Relaxed structures: Ta3W2Mo4

In Ta3W2Mo4, every W atom was replaced by V, Cr or Co. Each began in the structure of Ta3W2Mo4, and the atoms and the lattice relaxed within its symmetry.

Ta3W2Mo4 (P-3m1), relaxed in PBEsol:
{"group": "P-3m1", "cell": {"a": 4.493, "c": 8.265}, "sites": [["Mo", "2c", 0, 0, 0.3342], ["Mo", "2d", "1/3", "2/3", 0.1104], ["Ta", "1a", 0, 0, 0], ["Ta", "2d", "1/3", "2/3", 0.4387], ["W", "2d", "1/3", "2/3", 0.7814]]}

Ta3W2Mo4 (P-3m1), relaxed in HSE06:
{"group": "P-3m1", "cell": {"a": 4.507, "c": 8.297}, "sites": [["Mo", "2c", 0, 0, 0.3348], ["Mo", "2d", "1/3", "2/3", 0.1102], ["Ta", "1a", 0, 0, 0], ["Ta", "2d", "1/3", "2/3", 0.4372], ["W", "2d", "1/3", "2/3", 0.7822]]}

Ta3V2Mo4 (P-3m1), relaxed in PBEsol:
{"group": "P-3m1", "cell": {"a": 4.444, "c": 8.144}, "sites": [["Mo", "2c", 0, 0, 0.3327], ["Mo", "2d", "1/3", "2/3", 0.1093], ["Ta", "1a", 0, 0, 0], ["Ta", "2d", "1/3", "2/3", 0.4367], ["V", "2d", "1/3", "2/3", 0.7835]]}

Ta3V2Mo4 (P-3m1), relaxed in HSE06:
{"group": "P-3m1", "cell": {"a": 4.461, "c": 8.168}, "sites": [["Mo", "2c", 0, 0, 0.3334], ["Mo", "2d", "1/3", "2/3", 0.1083], ["Ta", "1a", 0, 0, 0], ["Ta", "2d", "1/3", "2/3", 0.4352], ["V", "2d", "1/3", "2/3", 0.7854]]}

Ta3Cr2Mo4 (P-3m1), relaxed in PBEsol:
{"group": "P-3m1", "cell": {"a": 4.419, "c": 8.067}, "sites": [["Cr", "2d", "1/3", "2/3", 0.7832], ["Mo", "2c", 0, 0, 0.3306], ["Mo", "2d", "1/3", "2/3", 0.1091], ["Ta", "1a", 0, 0, 0], ["Ta", "2d", "1/3", "2/3", 0.4405]]}

Ta3Cr2Mo4 (P-3m1), relaxed in HSE06:
{"group": "P-3m1", "cell": {"a": 4.436, "c": 8.082}, "sites": [["Cr", "2d", "1/3", "2/3", 0.7842], ["Mo", "2c", 0, 0, 0.3303], ["Mo", "2d", "1/3", "2/3", 0.1085], ["Ta", "1a", 0, 0, 0], ["Ta", "2d", "1/3", "2/3", 0.4418]]}

Ta3Co2Mo4 (P-3m1), spin-polarized, relaxed in PBEsol:
{"group": "P-3m1", "cell": {"a": 4.42, "c": 8.01}, "sites": [["Co", "2d", "1/3", "2/3", 0.7785], ["Mo", "2c", 0, 0, 0.332], ["Mo", "2d", "1/3", "2/3", 0.1066], ["Ta", "1a", 0, 0, 0], ["Ta", "2d", "1/3", "2/3", 0.4393]]}

Ta3Co2Mo4 (P-3m1), spin-polarized, relaxed in HSE06:
{"group": "P-3m1", "cell": {"a": 4.487, "c": 8.079}, "sites": [["Co", "2d", "1/3", "2/3", 0.7808], ["Mo", "2c", 0, 0, 0.3393], ["Mo", "2d", "1/3", "2/3", 0.1077], ["Ta", "1a", 0, 0, 0], ["Ta", "2d", "1/3", "2/3", 0.4395]]}

Ta3Co2Mo4 (P-3m1), held on the lattice of Ta3W2Mo4, spin-polarized, relaxed in r2SCAN:
{"group": "P-3m1", "cell": {"a": 4.521, "c": 8.313}, "sites": [["Co", "2d", "1/3", "2/3", 0.7806], ["Mo", "2c", 0, 0, 0.3358], ["Mo", "2d", "1/3", "2/3", 0.1076], ["Ta", "1a", 0, 0, 0], ["Ta", "2d", "1/3", "2/3", 0.4386]]}

Ta3Co2Mo4 (P-3m1), held on the lattice of Ta3W2Mo4, spin-polarized, relaxed in PBEsol:
{"group": "P-3m1", "cell": {"a": 4.493, "c": 8.265}, "sites": [["Co", "2d", "1/3", "2/3", 0.7811], ["Mo", "2c", 0, 0, 0.3334], ["Mo", "2d", "1/3", "2/3", 0.1077], ["Ta", "1a", 0, 0, 0], ["Ta", "2d", "1/3", "2/3", 0.4384]]}

Ta3Co2Mo4 (P-3m1), held on the lattice of Ta3W2Mo4, spin-polarized, relaxed in HSE06:
{"group": "P-3m1", "cell": {"a": 4.507, "c": 8.297}, "sites": [["Co", "2d", "1/3", "2/3", 0.7814], ["Mo", "2c", 0, 0, 0.3409], ["Mo", "2d", "1/3", "2/3", 0.1082], ["Ta", "1a", 0, 0, 0], ["Ta", "2d", "1/3", "2/3", 0.4382]]}
